Relaxed structures: HgZn2Te3

One point defect at a time was put into HgZn2Te3: Zn vacancy (site 3 of 4); Zn vacancy (site 4 of 4); Te interstitial. The perfect cell has 24 atoms. Its lattice was held, and the atoms relaxed.

HgZn2Te3 (Pm), relaxed in r2SCAN+D3(BJ)-ATM+SOC (our DFT code):
{"group": "Pm", "cell": {"a": 7.633, "b": 4.397, "c": 10.793, "beta": 90.24}, "sites": [["Hg", "1a", 0.3377, 0, 0.8337], ["Hg", "1a", 0.9964, 0, 0.504], ["Te", "1a", 0.3332, 0, 0.093], ["Te", "1a", 0.6551, 0, 0.4093], ["Te", "1a", 0.9855, 0, 0.7622], ["Te", "1b", 0.1788, 0.5, 0.4104], ["Te", "1b", 0.5165, 0.5, 0.7371], ["Te", "1b", 0.8314, 0.5, 0.0864], ["Zn", "1a", 0.6669, 0, 0.1654], ["Zn", "1b", 0.165, 0.5, 0.1658], ["Zn", "1b", 0.5035, 0.5, 0.4922], ["Zn", "1b", 0.83, 0.5, 0.8404]]}

HgZn2Te3 (Pm), relaxed in LDA (CP2K):
{"group": "Pm", "cell": {"a": 7.568, "b": 4.359, "c": 10.696, "beta": 90.19}, "sites": [["Hg", "1b", 0.3371, 0.5, 0.8337], ["Hg", "1b", 0.9965, 0.5, 0.5039], ["Te", "1a", 0.1799, 0, 0.41], ["Te", "1a", 0.5171, 0, 0.7365], ["Te", "1a", 0.8315, 0, 0.0867], ["Te", "1b", 0.3335, 0.5, 0.0937], ["Te", "1b", 0.6546, 0.5, 0.4089], ["Te", "1b", 0.9842, 0.5, 0.7629], ["Zn", "1a", 0.165, 0, 0.1655], ["Zn", "1a", 0.504, 0, 0.4919], ["Zn", "1a", 0.8294, 0, 0.8409], ["Zn", "1b", 0.6672, 0.5, 0.1653]]}

A neutral Zn vacancy (site 3 of 4) in HgZn2Te3 (Pm), 24-atom cell, relaxed in r2SCAN (our DFT code):
23
Lattice="0 -8.8424 0 -7.6816 -4.4212 0.0134 0.0189 -4.4212 -10.857" pbc="T T T"
Zn -6.324 -15.474 -9.119
Zn -6.368 -11.053 -9.102
Hg -2.637 -13.391 -9.043
Hg -2.637 -8.716 -9.043
Te -7.578 -13.263 -8.225
Te -7.578 -8.843 -8.225
Te -3.937 -11.053 -8.003
Te -4.024 -6.632 -7.833
Hg -7.564 -13.128 -5.34
Zn -3.917 -11.053 -5.303
Hg -7.564 -8.978 -5.34
Te -4.926 -13.348 -4.483
Te -1.341 -11.053 -4.507
Te -4.926 -8.758 -4.483
Te -1.556 -6.632 -4.495
Zn -5.119 -8.856 -1.861
Zn -1.247 -6.632 -1.869
Zn -5.119 -4.408 -1.861
Zn -1.253 -2.211 -1.852
Te -2.551 -8.845 -1.017
Te -2.551 -4.418 -1.017
Te -6.386 -11.053 -0.944
Te -6.374 -6.632 -0.941

A neutral Zn vacancy (site 3 of 4) in HgZn2Te3 (Pm), 24-atom cell, relaxed in PBEsol (our DFT code):
23
Lattice="0 -8.7757 0 -7.6133 -4.3879 0.012 0.0169 -4.3879 -10.7625" pbc="T T T"
Zn -6.254 -15.358 -9.038
Hg -2.615 -13.291 -8.955
Zn -6.312 -10.97 -9.027
Hg -2.615 -8.648 -8.955
Te -7.509 -13.164 -8.148
Te -7.509 -8.775 -8.148
Te -3.898 -10.97 -7.934
Te -3.982 -6.582 -7.715
Hg -7.502 -13.027 -5.289
Zn -3.894 -10.97 -5.251
Hg -7.502 -8.912 -5.289
Te -4.865 -13.283 -4.469
Te -1.329 -10.97 -4.471
Te -4.865 -8.656 -4.469
Te -1.578 -6.582 -4.473
Zn -5.074 -8.787 -1.86
Zn -1.242 -6.582 -1.859
Zn -5.074 -4.377 -1.86
Zn -1.244 -2.194 -1.833
Te -2.533 -8.779 -1.001
Te -2.533 -4.385 -1.001
Te -6.327 -10.97 -0.946
Te -6.317 -6.582 -0.939

A neutral Zn vacancy (site 3 of 4) in HgZn2Te3 (Pm), 24-atom cell, relaxed in r2SCAN+D3(BJ)-ATM+SOC (our DFT code):
23
Lattice="0 -8.7947 0 -7.6334 -4.3973 0.0161 0.0228 -4.3973 -10.7934" pbc="T T T"
Zn -6.275 -15.391 -9.067
Zn -6.328 -10.993 -9.05
Hg -2.614 -13.316 -8.993
Hg -2.614 -8.67 -8.993
Te -7.528 -13.193 -8.166
Te -7.528 -8.794 -8.166
Te -3.903 -10.993 -7.962
Te -3.984 -6.596 -7.779
Hg -7.516 -13.059 -5.293
Zn -3.902 -10.993 -5.261
Hg -7.516 -8.928 -5.293
Te -4.887 -13.294 -4.464
Te -1.33 -10.993 -4.483
Te -4.887 -8.693 -4.464
Te -1.555 -6.596 -4.476
Zn -5.088 -8.809 -1.854
Zn -1.244 -6.596 -1.859
Zn -5.088 -4.383 -1.854
Zn -1.243 -2.199 -1.837
Te -2.536 -8.798 -1.005
Te -2.536 -4.394 -1.005
Te -6.349 -10.993 -0.941
Te -6.333 -6.596 -0.934

A neutral Zn vacancy (site 3 of 4) in HgZn2Te3 (Pm), 24-atom cell, relaxed in LDA (CP2K):
23
Lattice="0 -8.7173 0 -7.5675 -4.3586 0.0126 0.0179 -4.3586 -10.6959" pbc="T T T"
Zn -6.209 -15.255 -8.984
Zn -6.267 -10.897 -8.974
Hg -2.596 -13.201 -8.898
Hg -2.596 -8.593 -8.898
Te -7.458 -13.077 -8.103
Te -7.458 -8.716 -8.103
Te -3.874 -10.897 -7.879
Te -3.96 -6.538 -7.65
Hg -7.462 -12.947 -5.267
Hg -7.462 -8.846 -5.267
Zn -3.87 -10.897 -5.216
Te -4.834 -13.198 -4.438
Te -1.324 -10.897 -4.44
Te -4.834 -8.595 -4.438
Te -1.577 -6.538 -4.444
Zn -5.045 -8.729 -1.845
Zn -1.235 -6.538 -1.844
Zn -5.045 -4.347 -1.845
Zn -1.235 -2.179 -1.818
Te -2.519 -8.721 -0.997
Te -2.519 -4.355 -0.997
Te -6.288 -10.897 -0.94
Te -6.278 -6.538 -0.933

A neutral Zn vacancy (site 4 of 4) in HgZn2Te3 (Pm), 24-atom cell, relaxed in r2SCAN (our DFT code):
23
Lattice="0 -8.8424 0 -7.6816 -4.4212 0.0134 0.0189 -4.4212 -10.857" pbc="T T T"
Hg -2.584 -13.267 -9.197
Hg -2.584 -8.839 -9.197
Zn -6.296 -15.474 -9.144
Zn -6.343 -11.053 -9.14
Te -7.551 -13.265 -8.255
Te -7.551 -8.841 -8.255
Te -3.927 -11.053 -8.003
Te -3.898 -6.632 -7.983
Hg -0.056 -8.7 -5.462
Hg -0.056 -4.563 -5.462
Zn -3.862 -11.053 -5.314
Zn -3.81 -6.632 -5.309
Te -1.353 -11.053 -4.453
Te -5.06 -13.263 -4.424
Te -5.06 -8.843 -4.424
Te -1.425 -6.632 -4.184
Zn -1.326 -2.211 -1.762
Zn -5.081 -8.917 -1.724
Zn -5.081 -4.347 -1.724
Te -2.51 -8.77 -1.096
Te -2.51 -4.494 -1.096
Te -6.406 -11.053 -0.909
Te -6.375 -6.632 -0.95

A neutral Zn vacancy (site 4 of 4) in HgZn2Te3 (Pm), 24-atom cell, relaxed in PBEsol (our DFT code):
23
Lattice="0 -8.7757 0 -7.6133 -4.3879 0.012 0.0169 -4.3879 -10.7625" pbc="T T T"
Zn -6.248 -15.358 -9.071
Hg -2.552 -13.163 -9.124
Zn -6.294 -10.97 -9.07
Hg -2.552 -8.776 -9.124
Te -7.487 -13.163 -8.172
Te -7.487 -8.776 -8.172
Te -3.892 -10.97 -7.946
Te -3.858 -6.582 -7.93
Hg -0.059 -8.629 -5.395
Hg -0.059 -4.535 -5.395
Zn -3.833 -10.97 -5.279
Zn -3.763 -6.582 -5.27
Te -5.014 -13.165 -4.386
Te -1.341 -10.97 -4.416
Te -5.014 -8.774 -4.386
Te -1.413 -6.582 -4.087
Zn -5.034 -8.857 -1.702
Zn -5.034 -4.306 -1.702
Zn -1.326 -2.194 -1.742
Te -2.472 -8.671 -1.109
Te -2.472 -4.492 -1.109
Te -6.322 -6.582 -0.954
Te -6.392 -10.97 -0.921

A neutral Zn vacancy (site 4 of 4) in HgZn2Te3 (Pm), 24-atom cell, relaxed in r2SCAN+D3(BJ)-ATM+SOC (our DFT code):
23
Lattice="0 -8.7947 0 -7.6334 -4.3973 0.0161 0.0228 -4.3973 -10.7934" pbc="T T T"
Zn -6.272 -15.391 -9.096
Hg -2.566 -13.2 -9.142
Zn -6.304 -10.993 -9.087
Hg -2.566 -8.786 -9.142
Te -7.508 -13.192 -8.197
Te -7.508 -8.795 -8.197
Te -3.894 -10.993 -7.962
Te -3.876 -6.596 -7.946
Hg -0.052 -8.662 -5.424
Hg -0.052 -4.53 -5.424
Zn -3.835 -10.993 -5.288
Zn -3.782 -6.596 -5.281
Te -5.025 -13.192 -4.399
Te -1.338 -10.993 -4.425
Te -5.025 -8.795 -4.399
Te -1.405 -6.596 -4.162
Zn -5.043 -8.87 -1.703
Zn -5.043 -4.322 -1.703
Zn -1.326 -2.199 -1.732
Te -2.477 -8.702 -1.09
Te -2.477 -4.49 -1.09
Te -6.383 -10.993 -0.914
Te -6.333 -6.596 -0.944

A neutral Zn vacancy (site 4 of 4) in HgZn2Te3 (Pm), 24-atom cell, relaxed in LDA (CP2K):
23
Lattice="0 -8.7173 0 -7.5675 -4.3586 0.0126 0.0179 -4.3586 -10.6959" pbc="T T T"
Hg -2.535 -13.074 -9.057
Hg -2.535 -8.719 -9.057
Zn -6.213 -15.255 -9.02
Zn -6.255 -10.897 -9.017
Te -7.438 -13.076 -8.127
Te -7.438 -8.717 -8.127
Te -3.874 -10.897 -7.891
Te -3.841 -6.538 -7.88
Hg -0.054 -8.577 -5.364
Hg -0.054 -4.499 -5.364
Zn -3.813 -10.897 -5.244
Zn -3.738 -6.538 -5.239
Te -4.982 -13.079 -4.356
Te -1.337 -10.897 -4.387
Te -4.982 -8.714 -4.356
Te -1.404 -6.538 -4.056
Zn -5.004 -8.796 -1.693
Zn -5.004 -4.28 -1.693
Zn -1.315 -2.179 -1.73
Te -2.455 -8.61 -1.101
Te -2.455 -4.466 -1.101
Te -6.283 -6.538 -0.95
Te -6.36 -10.897 -0.922

A neutral Te interstitial in HgZn2Te3 (Pm), 24-atom cell, relaxed in r2SCAN (our DFT code):
25
Lattice="0 -8.8424 0 -7.6816 -4.4212 0.0134 0.0189 -4.4212 -10.857" pbc="T T T"
Zn -6.223 -15.496 -9.367
Zn -5.983 -11.093 -9.382
Hg -2.422 -13.304 -9.013
Hg -2.3 -8.815 -8.887
Te -7.239 -13.204 -8.496
Te -7.329 -9.028 -8.507
Te -3.94 -6.636 -8.059
Te -3.734 -11.05 -7.984
Te -0.247 -10.901 -6.252
Hg -7.24 -9.705 -5.716
Zn -5.189 -6.429 -5.722
Zn -3.825 -11.133 -5.319
Hg -0.85 -8.592 -5.103
Te -5.422 -13 -4.481
Te -4.873 -8.812 -4.536
Te -1.8 -6.244 -4.427
Te -1.643 -2.935 -3.982
Zn -5.04 -8.83 -1.898
Zn -4.989 -4.335 -1.93
Zn -1.243 -6.413 -1.827
Zn -1.165 -2.014 -1.569
Te -6.346 -11.01 -1.111
Te -6.217 -6.569 -1.119
Te -2.505 -8.667 -1.005
Te -2.543 -4.27 -0.877

A neutral Te interstitial in HgZn2Te3 (Pm), 24-atom cell, relaxed in PBEsol (our DFT code):
25
Lattice="0 -8.7757 0 -7.6133 -4.3879 0.012 0.0169 -4.3879 -10.7625" pbc="T T T"
Zn -6.178 -15.368 -9.273
Zn -5.895 -11.002 -9.306
Hg -2.376 -13.215 -8.934
Hg -2.247 -8.732 -8.822
Te -7.145 -13.082 -8.355
Te -7.243 -8.962 -8.41
Te -3.893 -6.588 -7.995
Te -3.66 -10.961 -7.923
Te -0.253 -10.866 -6.23
Zn -5.156 -6.375 -5.685
Hg -7.187 -9.642 -5.618
Zn -3.784 -11.05 -5.284
Hg -0.881 -8.574 -5.04
Te -5.425 -12.882 -4.464
Te -4.814 -8.742 -4.503
Te -1.846 -6.209 -4.404
Te -1.638 -2.966 -3.935
Zn -5 -8.766 -1.884
Zn -4.948 -4.288 -1.928
Zn -1.246 -6.36 -1.831
Zn -1.15 -1.971 -1.566
Te -6.305 -10.922 -1.101
Te -6.158 -6.511 -1.118
Te -2.49 -8.586 -0.991
Te -2.515 -4.219 -0.882

A neutral Te interstitial in HgZn2Te3 (Pm), 24-atom cell, relaxed in r2SCAN+D3(BJ)-ATM+SOC (our DFT code):
25
Lattice="0 -8.7947 0 -7.6334 -4.3973 0.0161 0.0228 -4.3973 -10.7934" pbc="T T T"
Zn -6.183 -15.407 -9.301
Zn -5.914 -11.031 -9.338
Hg -2.395 -13.229 -8.963
Hg -2.263 -8.747 -8.819
Te -7.274 -8.986 -8.461
Te -7.173 -13.115 -8.425
Te -3.897 -6.593 -8.01
Te -3.682 -10.982 -7.941
Te -0.241 -10.861 -6.218
Hg -7.21 -9.672 -5.692
Zn -5.14 -6.395 -5.679
Zn -3.792 -11.073 -5.291
Hg -0.854 -8.561 -5.078
Te -5.405 -12.921 -4.46
Te -4.857 -8.775 -4.514
Te -1.813 -6.224 -4.413
Te -1.63 -2.931 -3.943
Zn -5.018 -8.789 -1.888
Zn -4.956 -4.302 -1.918
Zn -1.248 -6.375 -1.822
Zn -1.16 -1.997 -1.546
Te -6.319 -10.95 -1.099
Te -6.177 -6.53 -1.122
Te -2.5 -8.615 -0.995
Te -2.529 -4.243 -0.854

A neutral Te interstitial in HgZn2Te3 (Pm), 24-atom cell, relaxed in LDA (CP2K):
25
Lattice="0 -8.7173 0 -7.5675 -4.3586 0.0126 0.0179 -4.3586 -10.6959" pbc="T T T"
Zn -5.835 -10.933 -9.269
Zn -6.136 -15.25 -9.212
Hg -2.351 -13.12 -8.898
Hg -2.231 -8.644 -8.736
Te -7.184 -8.909 -8.388
Te -7.09 -12.973 -8.296
Te -3.628 -10.883 -7.876
Te -3.871 -6.523 -7.931
Te -0.229 -10.814 -6.195
Hg -7.146 -9.599 -5.621
Zn -5.116 -6.336 -5.624
Zn -3.763 -10.973 -5.255
Hg -0.86 -8.53 -4.991
Te -4.792 -8.694 -4.474
Te -5.399 -12.787 -4.43
Te -1.844 -6.168 -4.374
Te -1.642 -2.949 -3.909
Zn -4.979 -8.712 -1.877
Zn -4.928 -4.254 -1.908
Zn -1.248 -6.317 -1.817
Zn -1.155 -1.974 -1.551
Te -6.277 -10.847 -1.088
Te -6.127 -6.472 -1.125
Te -2.482 -8.535 -0.999
Te -2.512 -4.198 -0.853
